BaCaScNbO6 (F-43m)

BaCaScNbO6 was modelled from Sr2ScBiO6 (R-3) by replacing Bi by Nb, then replacing Sr by Ba, then replacing 50% of the Ba by Ca in an ordered pattern.

Method
The DFT code relaxed the cell in r2SCAN, with the DFT code's soft PAW datasets, plane waves to 500 eV, Gaussian smearing of 0.02 eV. That geometry also served for the hybrid HSE06. A copy was also relaxed with PBEsol.

Computing times, on virtual CPUs of a shared AMD EPYC server
Method | k-points | One run
r2SCAN | 6×6×6 | 26 s on 1 CPU
PBEsol | 6×6×6 | 19 s on 1 CPU
r2SCAN (second run) | 6×6×6 | 12 s on 1 CPU
HISS | 3×3×3 | 32 s on 1 CPU
HSE06 | 3×3×3 | 30 s on 1 CPU
One run is the wall time to compute the 10-atom cell from scratch, at fixed geometry with those k-points, plus any analysis of its bands, orbitals and charges, which differs between methods.

A machine-learned potential finds that this structure, once disturbed, distorts and gains at least 39 meV per atom.

Structure
data_BaCaScNbO6
_symmetry_space_group_name_H-M 'F-43m'
_symmetry_Int_Tables_number 216
_cell_length_a 8.128
_cell_length_b 8.128
_cell_length_c 8.128
_cell_angle_alpha 90
_cell_angle_beta 90
_cell_angle_gamma 90
loop_
_atom_site_label
_atom_site_fract_x
_atom_site_fract_y
_atom_site_fract_z
O1 0 0 0.2439
Sc1 0 0 0.5
Ca1 0.25 0.25 0.75
Ba1 0.25 0.25 0.25
Nb1 0 0 0

Stability
At 0 K, r2SCAN finds it unstable, with imaginary vibration at the zone centre (down to 174i cm⁻¹).

Properties
Property | Method and value
Band gap (eV) | r2SCAN gives 3.25, HSE06 gives 4.25, PBEsol gives 2.76
Formation energy (eV/atom) | r2SCAN gives −3.344, PBEsol gives −3.146
Volume per atom (Å³) | r2SCAN gives 13.42, PBEsol gives 13.23
Harmonic-mean electron mass (m_e) | r2SCAN gives 0.636, PBEsol gives 0.586
Long-wavelength refractive index | r2SCAN gives 2.15, PBEsol gives 2.27

In r2SCAN the gap is direct; the valence edge is mainly O p; the conduction edge is mainly Nb d and Sc d.